Relaxed structures: LaCo2P2

In LaCo2P2, every La atom was replaced by Ca or Sr. Each began in the structure of LaCo2P2, and the atoms and the lattice relaxed within its symmetry.

LaCo2P2 (I4/mmm), spin-polarized, relaxed in PBE (VASP):
{"group": "I4/mmm", "cell": {"a": 3.785, "c": 11.166}, "sites": [["Co", "4d", 0, 0.5, 0.25], ["La", "2a", 0, 0, 0], ["P", "4e", 0, 0, 0.3532]]}

LaCo2P2 (I4/mmm), spin-polarized, relaxed in LDA (Quantum ESPRESSO) (doubtful):
{"group": "I4/mmm", "cell": {"a": 3.642, "c": 11.348}, "sites": [["Co", "4d", 0, 0.5, 0.25], ["La", "2a", 0, 0, 0], ["P", "4e", 0, 0, 0.3537]]}

CaCo2P2 (I4/mmm), spin-polarized, relaxed in PBE (VASP):
{"group": "I4/mmm", "cell": {"a": 3.853, "c": 9.578}, "sites": [["Ca", "2a", 0, 0, 0], ["Co", "4d", 0, 0.5, 0.25], ["P", "4e", 0, 0, 0.3684]]}

SrCo2P2 (I4/mmm), spin-polarized, relaxed in PBE (VASP):
{"group": "I4/mmm", "cell": {"a": 3.789, "c": 11.594}, "sites": [["Co", "4d", 0, 0.5, 0.25], ["P", "4e", 0, 0, 0.3486], ["Sr", "2a", 0, 0, 0]]}

SrCo2P2 (I4/mmm), spin-polarized, relaxed in LDA (Quantum ESPRESSO) (doubtful):
{"group": "I4/mmm", "cell": {"a": 3.654, "c": 11.487}, "sites": [["Co", "4d", 0, 0.5, 0.25], ["P", "4e", 0, 0, 0.3519], ["Sr", "2a", 0, 0, 0]]}

SrCo2P2 (I4/mmm), spin-polarized, relaxed in TPSS (VASP):
{"group": "I4/mmm", "cell": {"a": 3.764, "c": 11.549}, "sites": [["Co", "4d", 0, 0.5, 0.25], ["P", "4e", 0, 0, 0.3494], ["Sr", "2a", 0, 0, 0]]}

CaCo2P2 (I4/mmm), held on the lattice of LaCo2P2, spin-polarized, relaxed in PBE (VASP):
{"group": "I4/mmm", "cell": {"a": 3.785, "c": 11.166}, "sites": [["Ca", "2a", 0, 0, 0], ["Co", "4d", 0, 0.5, 0.25], ["P", "4e", 0, 0, 0.3541]]}
